Relaxed structures: Al

The outermost plane of Al on both faces of a (110) film of Al was replaced by Fe, Ag or In. The film has 5 atoms in its cell. They relaxed, at the in-plane lattice that an earlier step gave it.

A (110) film of Al, about 7 Å thick, relaxed in PBEsol (VASP):
5
Lattice="2.8383 0 0 0 4.014 0 0 0 18.6824" pbc="T T F"
Al 1.419 2.007 6.584
Al 0 0 7.912
Al 1.419 2.007 9.341
Al 0 0 10.771
Al 1.419 2.007 12.099

A (110) film of Al, about 7 Å thick, with Fe for the outermost Al, spin-polarized, relaxed in PBEsol (VASP):
5
Lattice="2.8383 0 0 0 4.014 0 0 0 18.5148" pbc="T T F"
Fe 1.419 2.007 7.011
Al 0 0 7.171
Al 1.419 2.007 9.257
Al 0 0 11.344
Fe 1.419 2.007 11.504

A (110) film of Al, about 7 Å thick, with Ag for the outermost Al, relaxed in PBEsol (VASP):
5
Lattice="2.8383 0 0 0 4.014 0 0 0 18.5148" pbc="T T F"
Ag 1.419 2.007 6.575
Al 0 0 7.696
Al 1.419 2.007 9.257
Al 0 0 10.819
Ag 1.419 2.007 11.94

A (110) film of Al, about 7 Å thick, with In for the outermost Al, relaxed in PBEsol (VASP):
5
Lattice="2.8383 0 0 0 4.014 0 0 0 18.5148" pbc="T T F"
In 1.419 2.007 6.097
Al 0 0 7.865
Al 1.419 2.007 9.257
Al 0 0 10.65
In 1.419 2.007 12.418
